Relaxed structures: InGaPSb

Biaxial strain was applied to InGaPSb in the (001) plane. Positive strain is tensile. Indices refer to the conventional cell of the ordered crystal (Pm). The atoms and the rest of the lattice relaxed, so that the only stress is the imposed one.

InGaPSb (Pm), relaxed in PBE (VASP):
{"group": "Pm", "cell": {"a": 7.088, "b": 4.27, "c": 7.442, "beta": 90.06}, "sites": [["Ga", "1a", 0.5229, 0, 0.3391], ["Ga", "1a", 0.977, 0, 0.6615], ["In", "1b", 0.5254, 0.5, 0.829], ["In", "1b", 0.9809, 0.5, 0.1709], ["P", "1a", 0.8624, 0, 0.3481], ["P", "1b", 0.8885, 0.5, 0.8201], ["Sb", "1a", 0.3574, 0, 0.6536], ["Sb", "1b", 0.3855, 0.5, 0.1777]]}

InGaPSb (Pm), -1.5% biaxial strain in the (001) plane, relaxed in PBE (VASP):
{"group": "Pm", "cell": {"a": 6.982, "b": 4.206, "c": 7.521, "beta": 90.09}, "sites": [["Ga", "1a", 0.5226, 0, 0.3381], ["Ga", "1a", 0.976, 0, 0.6634], ["In", "1b", 0.5244, 0.5, 0.829], ["In", "1b", 0.9794, 0.5, 0.172], ["P", "1a", 0.8638, 0, 0.3517], ["P", "1b", 0.8903, 0.5, 0.823], ["Sb", "1a", 0.3577, 0, 0.6489], ["Sb", "1b", 0.3858, 0.5, 0.1739]]}

InGaPSb (Pm), -0.75% biaxial strain in the (001) plane, relaxed in PBE (VASP):
{"group": "Pm", "cell": {"a": 7.035, "b": 4.238, "c": 7.481, "beta": 90.07}, "sites": [["Ga", "1a", 0.5227, 0, 0.3387], ["Ga", "1a", 0.9766, 0, 0.6623], ["In", "1b", 0.5249, 0.5, 0.8292], ["In", "1b", 0.9802, 0.5, 0.1713], ["P", "1a", 0.863, 0, 0.3498], ["P", "1b", 0.8894, 0.5, 0.8214], ["Sb", "1a", 0.3576, 0, 0.6513], ["Sb", "1b", 0.3856, 0.5, 0.1759]]}

InGaPSb (Pm), +0.75% biaxial strain in the (001) plane, relaxed in PBE (VASP):
{"group": "Pm", "cell": {"a": 7.141, "b": 4.302, "c": 7.403, "beta": 90.07}, "sites": [["Ga", "1a", 0.5231, 0, 0.3392], ["Ga", "1a", 0.9774, 0, 0.661], ["In", "1b", 0.5259, 0.5, 0.8286], ["In", "1b", 0.9815, 0.5, 0.1707], ["P", "1a", 0.8618, 0, 0.3467], ["P", "1b", 0.8877, 0.5, 0.8189], ["Sb", "1a", 0.3572, 0, 0.6556], ["Sb", "1b", 0.3854, 0.5, 0.1793]]}

InGaPSb (Pm), +1.5% biaxial strain in the (001) plane, relaxed in PBE (VASP):
{"group": "Pm", "cell": {"a": 7.194, "b": 4.334, "c": 7.367, "beta": 90.1}, "sites": [["Ga", "1a", 0.5232, 0, 0.3392], ["Ga", "1a", 0.9777, 0, 0.6607], ["In", "1b", 0.5266, 0.5, 0.828], ["In", "1b", 0.9818, 0.5, 0.1707], ["P", "1a", 0.8612, 0, 0.3454], ["P", "1b", 0.8871, 0.5, 0.8179], ["Sb", "1a", 0.3571, 0, 0.6575], ["Sb", "1b", 0.3853, 0.5, 0.1806]]}

InGaPSb (Pm), +1.5% biaxial strain in the (001) plane, other dimensions held, relaxed in PBE (VASP):
{"group": "Pm", "cell": {"a": 7.194, "b": 4.334, "c": 7.441, "beta": 90.06}, "sites": [["Ga", "1a", 0.5231, 0, 0.3393], ["Ga", "1a", 0.9775, 0, 0.6607], ["In", "1b", 0.5256, 0.5, 0.8285], ["In", "1b", 0.9817, 0.5, 0.1707], ["P", "1a", 0.8616, 0, 0.3464], ["P", "1b", 0.8869, 0.5, 0.8188], ["Sb", "1a", 0.3578, 0, 0.656], ["Sb", "1b", 0.3858, 0.5, 0.1796]]}
